Relaxed structures: Zn2STe

In Zn2STe, every Zn atom was replaced by Mg or Hg. Each began in the structure of Zn2STe, and the atoms and the lattice relaxed within its symmetry.

Zn2STe (I-42d), relaxed in PBEsol (VASP):
{"group": "I-42d", "cell": {"a": 5.715, "c": 11.374}, "sites": [["S", "4b", 0, 0, 0.5], ["Te", "4a", 0, 0, 0], ["Zn", "8d", 0.2092, 0.75, 0.625]]}

Zn2STe (I-42d), relaxed in r2SCAN50 (VASP):
{"group": "I-42d", "cell": {"a": 5.74, "c": 11.454}, "sites": [["S", "4b", 0, 0, 0.5], ["Te", "4a", 0, 0, 0], ["Zn", "8d", 0.2105, 0.75, 0.625]]}

Zn2STe (I-42d), relaxed in LDA (SIESTA):
{"group": "I-42d", "cell": {"a": 5.702, "c": 11.316}, "sites": [["S", "4b", 0, 0, 0.5], ["Te", "4a", 0, 0, 0], ["Zn", "8d", 0.2063, 0.75, 0.625]]}

Mg2STe (I-42d), relaxed in PBEsol (VASP):
{"group": "I-42d", "cell": {"a": 6.057, "c": 11.944}, "sites": [["Mg", "8d", 0.2059, 0.75, 0.625], ["S", "4b", 0, 0, 0.5], ["Te", "4a", 0, 0, 0]]}

Mg2STe (I-42d), relaxed in LDA (SIESTA):
{"group": "I-42d", "cell": {"a": 6.031, "c": 11.935}, "sites": [["Mg", "8d", 0.2068, 0.75, 0.625], ["S", "4b", 0, 0, 0.5], ["Te", "4a", 0, 0, 0]]}

Hg2STe (I-42d), relaxed in PBEsol (VASP):
{"group": "I-42d", "cell": {"a": 6.207, "c": 12.351}, "sites": [["Hg", "8d", 0.2167, 0.75, 0.625], ["S", "4b", 0, 0, 0.5], ["Te", "4a", 0, 0, 0]]}

Hg2STe (I-42d), relaxed in r2SCAN50 (VASP):
{"group": "I-42d", "cell": {"a": 6.154, "c": 12.364}, "sites": [["Hg", "8d", 0.2179, 0.75, 0.625], ["S", "4b", 0, 0, 0.5], ["Te", "4a", 0, 0, 0]]}

Hg2STe (I-42d), relaxed in HSE06 (VASP):
{"group": "I-42d", "cell": {"a": 6.242, "c": 12.498}, "sites": [["Hg", "8d", 0.2177, 0.75, 0.625], ["S", "4b", 0, 0, 0.5], ["Te", "4a", 0, 0, 0]]}

Hg2STe (I-42d), relaxed in LDA (SIESTA):
{"group": "I-42d", "cell": {"a": 6.129, "c": 12.324}, "sites": [["Hg", "8d", 0.2133, 0.75, 0.625], ["S", "4b", 0, 0, 0.5], ["Te", "4a", 0, 0, 0]]}
